Crystal record: Hf4Mo2BN (P-3m1)

This crystal was modelled from Zr4Mo2CN (P-3m1; itself made from Ti4Al2CN by substitution) by replacing C by B, then replacing Zr by Hf.

VASP relaxed the cell in PBE, with PBE PAW potentials (B, N, Mo_sv, Hf_pv), a 520 eV cutoff, Gaussian smearing of 0.1 eV. A copy was also relaxed with the machine-learned potential PET-OMat-S.

Computing times, on virtual CPUs of a shared server
Method | k-points | One run
PBE (VASP) | 13×13×3 | 3.9 min on 1 CPU
LAK (VASP) | 13×13×3 | 6.7 min on 2 CPUs
PET-OMat-S | n/a | under 1 s on 1 CPU
One run is the wall time to compute the 8-atom cell from scratch, at fixed geometry with those k-points, plus any analysis of its bands, orbitals and charges, which differs between methods.

A machine-learned potential finds that this structure, once disturbed, distorts and gains at least 48 meV per atom. The density of states is a broadened average over interpolated bands, and can be 20% or more from the value at the Fermi level itself.

The crystal is trigonal (P-3m1). Its primitive cell in POSCAR format:
Hf4Mo2BN
1.0
3.1943 0 0
-1.5971 2.7663 0
0 0 14.5323
B N Hf Mo
1 1 4 2
Direct
0 0 0
0 0 0.5
0.6667 0.3333 0.4079
0.3333 0.6667 0.5921
0.3333 0.6667 0.8989
0.6667 0.3333 0.1011
0.6667 0.3333 0.7462
0.3333 0.6667 0.2538

At 0 K, PET-OMat-S finds it unstable against strain.

Property | PBE | PET-OMat-S
Formation energy (eV/atom) | −0.349 | −0.377
Volume per atom (Å³) | 16.05 | 16.06
Density of states at E_F (states/eV per atom) | 0.94 | n/a

It has no band gap in PBE, and the states at the Fermi level are mainly Mo d and Hf d.